Crystal record: Hf5ZrTiN7 (R3m)

The starting structure is that of HfN (Fm-3m), with 1/7 of the Hf replaced by Zr and 1/7 of the Hf replaced by Ti in one ordered arrangement.

PBE: plane-wave DFT, gave the structure
PET-OMat-S: machine-learned potential, relaxed for itself

Computing times, on virtual CPUs of a shared Intel Xeon (Granite Rapids) server
Method | k-points | One run
PBE | 12×12×12 | 90 s on 16 CPUs
r2SCAN | 12×12×12 | 68 s on 16 CPUs
PET-OMat-S | n/a | under 1 s on 1 CPU
One run is the wall time to compute the 14-atom cell from scratch, at fixed geometry with those k-points, plus any analysis of its bands, orbitals and charges, which differs between methods.

The density of states is a broadened average over interpolated bands, and can be 20% or more from the value at the Fermi level itself. The k-mesh alone can make changes of about 3% in the density of states, so its trend here is hardly resolved.

The crystal is trigonal (R3m). Its primitive cell in extended XYZ format, in Å:
14
Lattice="1.5981 2.768 0 1.5981 -2.768 0 0 1.8453 -18.2303" pbc="T T T"
N 1.598 0.923 -1.158
N 1.598 2.768 -3.868
N 1.598 -0.923 -6.479
N 1.598 0.923 -9.122
N 1.598 2.768 -11.762
N 1.598 -0.923 -14.409
N 1.598 0.923 -17
Ti 1.598 2.768 -0.005
Zr 1.598 -0.923 -2.48
Hf 1.598 0.923 -5.16
Hf 1.598 2.768 -7.803
Hf 1.598 -0.923 -10.444
Hf 1.598 0.923 -13.075
Hf 1.598 2.768 -15.733

Property | Method and value
Formation energy (eV/atom) | PBE gives −1.664, PET-OMat-S gives −1.794
Bulk modulus (GPa) | PET-OMat-S gives 249
Density of states within 0.4 eV of E_F (states/eV per atom) | PBE gives 0.33

At 0 K, PET-OMat-S finds no imaginary vibration in a supercell of 56 atoms.